Relaxed structures: Sn2S3Se

The amount of P in Sn2S3Se was varied, by putting it in place of one Se atom (site 2 of 2) in cells of 36 and 24 atoms. In each cell the atoms and the lattice relaxed.

P substituting for Se (site 2 of 2) in Sn2S3Se (P3m1), 16.7% P, spin-polarized, relaxed in r2SCAN+D3(BJ) (VASP):
{"group": "P31m", "cell": {"a": 6.38, "c": 24.194}, "sites": [["P", "1a", 0, 0, 0.6226], ["S", "1a", 0, 0, 0.1276], ["S", "2b", "1/3", "2/3", 0.1276], ["S", "3c", 0, 0.3326, 0.3719], ["S", "3c", 0, 0.3332, 0.8737], ["S", "3c", 0, 0.6565, 0.4963], ["S", "3c", 0, 0.6662, 0.2517], ["S", "3c", 0, 0.6667, 0.7534], ["Se", "2b", "1/3", "2/3", 0.6262], ["Se", "3c", 0, 0.6667, 0.0006], ["Sn", "1a", 0, 0, 0.3116], ["Sn", "1a", 0, 0, 0.8135], ["Sn", "2b", "1/3", "2/3", 0.3119], ["Sn", "2b", "1/3", "2/3", 0.8136], ["Sn", "3c", 0, 0.3247, 0.557], ["Sn", "3c", 0, 0.3333, 0.0673]]}

P substituting for Se (site 2 of 2) in Sn2S3Se (P3m1), 16.7% P, spin-polarized, relaxed in PBE+D3(BJ) (VASP):
{"group": "P31m", "cell": {"a": 6.391, "c": 23.627}, "sites": [["P", "1a", 0, 0, 0.6249], ["S", "1a", 0, 0, 0.1298], ["S", "2b", "1/3", "2/3", 0.1298], ["S", "3c", 0, 0.3322, 0.3741], ["S", "3c", 0, 0.3334, 0.8759], ["S", "3c", 0, 0.6561, 0.4941], ["S", "3c", 0, 0.6658, 0.2495], ["S", "3c", 0, 0.6671, 0.7511], ["Se", "2b", "1/3", "2/3", 0.6289], ["Se", "3c", 0, 0.6667, 0.998], ["Sn", "1a", 0, 0, 0.3115], ["Sn", "1a", 0, 0, 0.8136], ["Sn", "2b", "1/3", "2/3", 0.3121], ["Sn", "2b", "1/3", "2/3", 0.8135], ["Sn", "3c", 0, 0.3245, 0.5571], ["Sn", "3c", 0, 0.3333, 0.0674]]}

P substituting for Se (site 2 of 2) in Sn2S3Se (P3m1), 25% P, relaxed in r2SCAN+D3(BJ) (VASP):
24
Lattice="3.6796 0 0 -1.8398 3.1866 0 0 0 48.3449" pbc="T T T"
Se 0 0 0.023
Sn 1.84 1.062 1.638
S 0 2.124 3.099
S 0 0 6.097
Sn 0 2.124 7.552
S 1.84 1.062 9.007
S 0 0 11.968
Sn 1.84 1.062 13.465
P 0 2.124 15.125
S 0 0 18.197
Sn 0 2.124 19.655
S 1.84 1.062 21.111
Se 0 0 24.189
Sn 1.84 1.062 25.805
S 0 2.124 27.265
S 0 0 30.257
Sn 0 2.124 31.711
S 1.84 1.062 33.166
S 0 0 36.181
Sn 1.84 1.062 37.642
Se 0 2.124 39.257
S 0 0 42.367
Sn 0 2.124 43.823
S 1.84 1.062 45.279

P substituting for Se (site 2 of 2) in Sn2S3Se (P3m1), 25% P, relaxed in PBE+D3(BJ) (VASP):
24
Lattice="3.6871 0 0 -1.8435 3.1931 0 0 0 47.025" pbc="T T T"
Sn 1.844 1.064 1.603
S 0 2.129 3.079
S 0 0 5.91
Sn 0 2.129 7.384
S 1.844 1.064 8.856
S 0 0 11.622
Sn 1.844 1.064 13.143
P 0 2.129 14.803
S 0 0 17.579
Sn 0 2.129 19.064
S 1.844 1.064 20.538
Se 0 0 23.428
Sn 1.844 1.064 25.068
S 0 2.129 26.545
S 0 0 29.364
Sn 0 2.129 30.837
S 1.844 1.064 32.306
S 0 0 35.139
Sn 1.844 1.064 36.618
Se 0 2.129 38.254
S 0 0 41.167
Sn 0 2.129 42.643
S 1.844 1.064 44.116
Se 0 0 46.989
